Monoclinic PbHg2SeTe2 from first principles

This crystal was built from PbCd2SeTe2 (Cm; itself made from CdTe by substitution) by replacing Cd by Hg.

r2SCAN: meta-GGA DFT (VASP), gave the structure
PBE0: hybrid DFT (VASP), at the r2SCAN geometry
PBEsol: plane-wave DFT (VASP), relaxed for itself

Computing times, on virtual CPUs of a shared Intel Xeon server
Method | k-points | One run
r2SCAN (VASP) | 6×6×3 | not given
r2SCAN (GPAW) | 6×6×3 | 36 min on 8 CPUs
PBEsol (VASP) | 6×6×3 | not given
LAK (VASP) | 6×6×3 | not given
PBE0 (VASP) | 3×3×1 | not given
One run is the wall time to compute the 12-atom cell from scratch, at fixed geometry with those k-points, plus any analysis of its bands, orbitals and charges, which differs between methods.

The PBE0 k-mesh misses a band edge, which was reached by a step of 0.52 eV along the r2SCAN bands. Spin-orbit coupling is left out of the properties listed below, though the crystal holds Hg, Pb and Te.

data_PbHg2SeTe2
_symmetry_space_group_name_H-M 'Cm'
_symmetry_Int_Tables_number 8
_cell_length_a 16.904
_cell_length_b 4.529
_cell_length_c 11.044
_cell_angle_alpha 90
_cell_angle_beta 105.98
_cell_angle_gamma 90
loop_
_atom_site_label
_atom_site_fract_x
_atom_site_fract_y
_atom_site_fract_z
Se1 0.5198 0 0.4157
Se2 0.1847 0 0.7474
Hg1 0.9904 0 0.955
Hg2 0.6307 0 0.2824
Hg3 0.3094 0 0.6374
Hg4 0.7334 0 0.8745
Te1 0.7968 0 0.473
Te2 0.4731 0 0.7939
Te3 0.8651 0 0.0856
Te4 0.1431 0 0.1385
Pb1 0.3464 0 0.2694
Pb2 0.0071 0 0.5773

Property | r2SCAN | PBE0 | PBEsol
Band gap (eV) | 0.70 | 1.74 | 0.41
Formation energy (eV/atom) | −0.282 | n/a | −0.195
Volume per atom (Å³) | 33.86 | n/a | 32.45
Harmonic-mean electron mass (m_e) | 0.181 | n/a | 0.155
Harmonic-mean hole mass (m_e) | 0.53 | n/a | 0.52

In r2SCAN the gap is indirect.

At 0 K, the machine-learned potential PET-MAD-S 1.6 finds a vibration that is very soft or unstable.